Computed properties of Sc3SbTe2 (C2/c)

This crystal was derived from Sc3SbTe2 (Immm) by rearranging the Sb and Te atoms into a pattern of space group C2/c.

Structure relaxed by r2SCAN in the program VASP. Also run on that structure: vdW-DF2 (VASP). Relaxed separately: PBEsol (VASP) and the machine-learned potential PET-OMat-S.

Computing times, on virtual CPUs of a shared Intel Xeon server
Method | k-points | One run
r2SCAN (VASP) | 6×5×6 | 3.6 min on 12 CPUs
PBEsol (VASP) | 6×5×6 | 2.9 min on 6 CPUs
vdW-DF2 (VASP) | 6×5×6 | 7.9 min on 2 CPUs
PET-OMat-S | n/a | under 1 s on 1 CPU
One run is the wall time to compute the 12-atom cell from scratch, at fixed geometry with those k-points, plus any analysis of its bands, orbitals and charges, which differs between methods.

vdW-DF2 is the second nonlocal van der Waals functional, made for molecules. The density of states is a broadened average over interpolated bands, and can be 20% or more from the value at the Fermi level itself. The k-mesh alone can make changes of about 3% in the density of states, so its trend here is hardly resolved.

Monoclinic, C2/c (No. 15), with a = 7.224 Å, b = 12.504 Å, c = 7.228 Å, β = 109.6°
Sc 8f (0.266, 0.0786, 0.002), 4d (1/4, 3/4, 0)
Sb 4e (0, 0.4130, 1/4)
Te 4e (0, 0.0823, 1/4), 4e (0, 0.2462, 3/4)

Property | Method and value
Formation energy (eV/atom) | r2SCAN gives −1.259, PBEsol gives −1.124, PET-OMat-S gives −1.070
Volume per atom (Å³) | r2SCAN gives 25.63, PBEsol gives 24.54, PET-OMat-S gives 25.66
Bulk modulus (GPa) | PET-OMat-S gives 61
Density of states within 0.4 eV of E_F (states/eV per atom) | r2SCAN gives 0.63, PBEsol gives 0.61, vdW-DF2 gives 0.74

It has no band gap in r2SCAN, and the states at the Fermi level are mainly Sc d.

At 0 K, PET-OMat-S finds no imaginary vibration at the zone centre.